Zr4TaGe3 (I4/mcm)

Zr4TaGe3 was modelled from Nb4MoGe3 (I4/mcm) by replacing Nb by Zr, then replacing Mo by W, then replacing W by Ta.

How was it computed?
The geometry is from r2SCAN (our DFT code, 500 eV cutoff) under symmetry constraints. Single-point runs followed with LDA+SOC (our DFT code). Values from the hybrid HSE06 (our DFT code) and PBEsol (GPAW) follow a separate relaxation.

Computing times, on virtual CPUs of a shared AMD EPYC server
Method | k-points | One run
r2SCAN (our DFT code) | 6×6×6 | 2.4 min on 1 CPU
r2SCAN (VASP) | 6×6×6 | not given
PBEsol (GPAW) | 6×6×6 | not given
LDA+SOC (our DFT code) | 6×6×6 | 4 min on 4 CPUs
r2SCAN+SOC (our DFT code) | 6×6×6 | 4.5 min on 4 CPUs
HSE06 (our DFT code) | 6×6×6 | 2.7 min on 16 CPUs
One run is the wall time to compute the 16-atom cell from scratch, at fixed geometry with those k-points, plus any analysis of its bands, orbitals and charges, which differs between methods.

HSE06 tends to make a metal's bands too wide and its moments too large, so a GGA is often nearer to measurement. The density of states is a broadened average over interpolated bands, and can be 20% or more from the value at the Fermi level itself.

Where are the atoms?
Tetragonal, I4/mcm (No. 140), with a = 10.622 Å, c = 5.364 Å
Ge 4a (0, 0, 1/4), 8h (0.3432, 0.1568, 0)
Zr 16k (0.0803, 0.2187, 0)
Ta 4b (0, 1/2, 1/4)

What does the calculation predict?
Formation energy (eV/atom): r2SCAN gives −0.790, HSE06 gives −0.826, PBEsol gives −0.801
Volume per atom (Å³): r2SCAN gives 18.91, HSE06 gives 18.79, PBEsol gives 18.40
Density of states within 0.4 eV of E_F (states/eV per atom): r2SCAN gives 0.60, HSE06 gives 0.46, PBEsol gives 0.66, LDA+SOC gives 0.70

It has no band gap in r2SCAN, and the states at the Fermi level are mainly Zr d. It has none in HSE06 either.

What is known of its stability?
At 0 K, the machine-learned potential PET-OMat-S finds no imaginary vibration at the zone centre.